Relaxed structures: Ba2ZrSnO6

In Ba2ZrSnO6, every Sn atom was replaced by Ti, Hf or Pb. Each began in the structure of Ba2ZrSnO6, and the atoms and the lattice relaxed within its symmetry.

Ba2ZrSnO6 (P4/mmm), relaxed in LDA (GPAW):
{"group": "P4/mmm", "cell": {"a": 5.796, "c": 4.129}, "sites": [["Ba", "2e", 0, 0.5, 0.5], ["O", "1b", 0, 0, 0.5], ["O", "1d", 0.5, 0.5, 0.5], ["O", "4j", 0.2511, 0.2511, 0], ["Sn", "1c", 0.5, 0.5, 0], ["Zr", "1a", 0, 0, 0]]}

Ba2ZrTiO6 (P4/mmm), unstable to distortion according to a learned potential, relaxed in LDA (GPAW):
{"group": "P4/mmm", "cell": {"a": 5.704, "c": 4.063}, "sites": [["Ba", "2e", 0, 0.5, 0.5], ["O", "1b", 0, 0, 0.5], ["O", "1d", 0.5, 0.5, 0.5], ["O", "4j", 0.2574, 0.2574, 0], ["Ti", "1c", 0.5, 0.5, 0], ["Zr", "1a", 0, 0, 0]]}

Ba2ZrHfO6 (P4/mmm), relaxed in LDA (GPAW):
{"group": "P4/mmm", "cell": {"a": 5.846, "c": 4.133}, "sites": [["Ba", "2e", 0, 0.5, 0.5], ["Hf", "1c", 0.5, 0.5, 0], ["O", "1b", 0, 0, 0.5], ["O", "1d", 0.5, 0.5, 0.5], ["O", "4j", 0.2504, 0.2504, 0], ["Zr", "1a", 0, 0, 0]]}

Ba2ZrPbO6 (P4/mmm), relaxed in LDA (GPAW):
{"group": "P4/mmm", "cell": {"a": 5.9, "c": 4.195}, "sites": [["Ba", "2e", 0, 0.5, 0.5], ["O", "1b", 0, 0, 0.5], ["O", "1d", 0.5, 0.5, 0.5], ["O", "4j", 0.2449, 0.2449, 0], ["Pb", "1c", 0.5, 0.5, 0], ["Zr", "1a", 0, 0, 0]]}
